Relaxed structures: CdZnO2

One point defect at a time was put into CdZnO2: Zn vacancy (site 3 of 3); Zn interstitial. The perfect cell has 36 atoms. Its lattice was held, and the atoms relaxed.

CdZnO2 (P3m1), relaxed in PBE (GPAW):
{"group": "P3m1", "cell": {"a": 3.414, "c": 17.17}, "sites": [["Cd", "1a", 0, 0, 0.9918], ["Cd", "1b", "1/3", "2/3", 0.1744], ["Cd", "1b", "1/3", "2/3", 0.6587], ["O", "1a", 0, 0, 0.3784], ["O", "1a", 0, 0, 0.8629], ["O", "1b", "1/3", "2/3", 0.047], ["O", "1b", "1/3", "2/3", 0.5293], ["O", "1c", "2/3", "1/3", 0.2289], ["O", "1c", "2/3", "1/3", 0.7131], ["Zn", "1a", 0, 0, 0.4943], ["Zn", "1c", "2/3", "1/3", 0.3435], ["Zn", "1c", "2/3", "1/3", 0.8275]]}

A neutral Zn vacancy (site 3 of 3) in CdZnO2 (P3m1), 36-atom cell, spin-polarized, relaxed in PBE (GPAW):
{"group": "P31m", "cell": {"a": 5.913, "c": 17.17}, "sites": [["Cd", "3c", 0, 0.33, 0.6582], ["Cd", "3c", 0, 0.3323, 0.1741], ["Cd", "3c", 0, 0.6691, 0.9906], ["O", "1a", 0, 0, 0.2297], ["O", "1a", 0, 0, 0.7047], ["O", "2b", "1/3", "2/3", 0.2289], ["O", "2b", "1/3", "2/3", 0.7111], ["O", "3c", 0, 0.3291, 0.0481], ["O", "3c", 0, 0.3351, 0.5276], ["O", "3c", 0, 0.5547, 0.8728], ["O", "3c", 0, 0.6667, 0.3779], ["Zn", "1a", 0, 0, 0.3438], ["Zn", "2b", "1/3", "2/3", 0.3433], ["Zn", "2b", "1/3", "2/3", 0.8241], ["Zn", "3c", 0, 0.6675, 0.4939]]}

A neutral Zn interstitial in CdZnO2 (P3m1), 36-atom cell, relaxed in PBE (GPAW):
{"group": "P31m", "cell": {"a": 5.913, "c": 17.17}, "sites": [["Cd", "3c", 0, 0.3321, 0.6573], ["Cd", "3c", 0, 0.3724, 0.1831], ["Cd", "3c", 0, 0.6361, 0.9834], ["O", "1a", 0, 0, 0.2185], ["O", "1a", 0, 0, 0.7111], ["O", "2b", "1/3", "2/3", 0.2421], ["O", "2b", "1/3", "2/3", 0.7093], ["O", "3c", 0, 0.3116, 0.0498], ["O", "3c", 0, 0.3356, 0.5283], ["O", "3c", 0, 0.6658, 0.8573], ["O", "3c", 0, 0.6737, 0.3806], ["Zn", "1a", 0, 0, 0.0944], ["Zn", "1a", 0, 0, 0.3415], ["Zn", "1a", 0, 0, 0.825], ["Zn", "2b", "1/3", "2/3", 0.3561], ["Zn", "2b", "1/3", "2/3", 0.8225], ["Zn", "3c", 0, 0.6706, 0.4971]]}
